Relaxed structures: Bi5SbSeTe8

A uniaxial stress strained a sheet of Bi5SbSeTe8 along a shortest lattice vector. Positive strain is tensile. The atoms and the rest of the lattice relaxed, so that the only stress is the imposed one.

A sheet of Bi5SbSeTe8, relaxed in PBEsol:
15
Lattice="4.2975 0 0 -2.1488 11.1934 0 0 0 20.5193" pbc="T T F"
Te 0 2.566 6.547
Te 2.149 6.246 6.556
Te 0 9.856 6.663
Bi 2.149 1.257 8.248
Bi 0 5.029 8.308
Bi 2.149 8.633 8.431
Te 0 0.029 10.294
Te 2.149 3.727 10.303
Se 0 7.448 10.314
Sb 2.149 6.289 12.136
Bi 0 2.493 12.333
Bi 0 9.874 12.252
Te 0 5.15 13.852
Te 2.149 1.159 14.025
Te 2.149 8.598 13.974

A sheet of Bi5SbSeTe8, -0.75% uniaxial strain along a shortest lattice vector, relaxed in PBEsol:
15
Lattice="4.2653 0 0 -2.1327 11.2144 0 0 0 20.5193" pbc="T T F"
Te 0 2.589 6.535
Te 2.133 6.277 6.547
Te 0 9.89 6.652
Bi 2.133 1.269 8.241
Bi 0 5.047 8.303
Bi 2.133 8.66 8.427
Te 0 0.031 10.294
Te 2.133 3.732 10.303
Se 0 7.461 10.315
Sb 2.133 6.29 12.14
Bi 0 2.488 12.341
Bi 0 9.883 12.257
Te 0 5.144 13.863
Te 2.133 1.143 14.037
Te 2.133 8.597 13.983

A sheet of Bi5SbSeTe8, +0.75% uniaxial strain along a shortest lattice vector, relaxed in PBEsol:
15
Lattice="4.3298 0 0 -2.1649 11.1718 0 0 0 20.5193" pbc="T T F"
Te 0 2.544 6.558
Te 2.165 6.216 6.567
Te 0 9.82 6.673
Bi 2.165 1.245 8.254
Bi 0 5.01 8.314
Bi 2.165 8.606 8.435
Te 0 0.028 10.294
Te 2.165 3.72 10.303
Se 0 7.434 10.313
Sb 2.165 6.287 12.131
Bi 0 9.864 12.246
Bi 0 2.498 12.328
Te 0 5.157 13.841
Te 2.165 1.173 14.014
Te 2.165 8.599 13.963

A sheet of Bi5SbSeTe8, +1.5% uniaxial strain along a shortest lattice vector, relaxed in PBEsol:
15
Lattice="4.362 0 0 -2.181 11.1499 0 0 0 20.5193" pbc="T T F"
Te 0 2.522 6.569
Te 2.181 6.186 6.578
Te 0 9.784 6.684
Bi 2.181 1.233 8.259
Bi 0 4.991 8.321
Bi 2.181 8.58 8.44
Te 0 0.028 10.294
Te 2.181 3.712 10.304
Se 0 7.42 10.313
Sb 2.181 6.285 12.127
Bi 0 9.854 12.24
Bi 0 2.503 12.323
Te 0 5.164 13.83
Te 2.181 1.188 14.003
Te 2.181 8.6 13.952

A sheet of Bi5SbSeTe8, +1.5% uniaxial strain along a shortest lattice vector, other dimensions held, relaxed in PBEsol:
15
Lattice="4.362 0 0 -2.181 11.1919 0 0 0 20.5193" pbc="T T F"
Te 0 2.539 6.577
Te 2.181 6.216 6.587
Te 0 9.829 6.69
Bi 2.181 1.242 8.263
Bi 0 5.014 8.326
Bi 2.181 8.617 8.442
Te 0 0.029 10.294
Te 2.181 3.725 10.304
Se 0 7.448 10.312
Sb 2.181 6.305 12.123
Bi 0 9.887 12.236
Bi 0 2.508 12.32
Te 0 5.177 13.823
Te 2.181 8.624 13.944
Te 2.181 1.184 13.996
